Relaxed structures: GaAlN2

The amount of Si in GaAlN2 was varied, by putting it in place of one N atom (site 1 of 6) in cells of 36 and 12 atoms. In each cell the atoms and the lattice relaxed.

Si substituting for N (site 1 of 6) in GaAlN2 (P3m1), 5.56% Si, spin-polarized, relaxed in PBE (VASP):
{"group": "P31m", "cell": {"a": 5.554, "c": 15.764}, "sites": [["Al", "1a", 0, 0, 0.1355], ["Al", "2b", "1/3", "2/3", 0.1596], ["Al", "3c", 0, 0.3302, 0.67], ["Al", "3c", 0, 0.3423, 0.9948], ["Ga", "1a", 0, 0, 0.5013], ["Ga", "1a", 0, 0, 0.8354], ["Ga", "2b", "1/3", "2/3", 0.5113], ["Ga", "2b", "1/3", "2/3", 0.8315], ["Ga", "3c", 0, 0.3711, 0.341], ["N", "1a", 0, 0, 0.6304], ["N", "1a", 0, 0, 0.9636], ["N", "2b", "1/3", "2/3", 0.2863], ["N", "2b", "1/3", "2/3", 0.6362], ["N", "2b", "1/3", "2/3", 0.9566], ["N", "3c", 0, 0.3303, 0.7912], ["N", "3c", 0, 0.344, 0.4672], ["N", "3c", 0, 0.3459, 0.1155], ["Si", "1a", 0, 0, 0.2819]]}

Si substituting for N (site 1 of 6) in GaAlN2 (P3m1), 16.7% Si, relaxed in PBE (VASP):
12
Lattice="1.5932 -2.7595 0 -3.1864 0 0 0 0 -16.952" pbc="T T T"
N 0 -1.84 -15.367
Al 0 0 -14.781
Si 0 0 -12.278
Ga 0 -1.84 -10.669
N 0 -1.84 -8.691
Ga 0 0 -8.029
N 0 0 -6.039
Al 0 -1.84 -5.465
N 0 -1.84 -3.556
Ga 0 0 -2.89
N 0 0 -0.901
Al 0 -1.84 -0.331
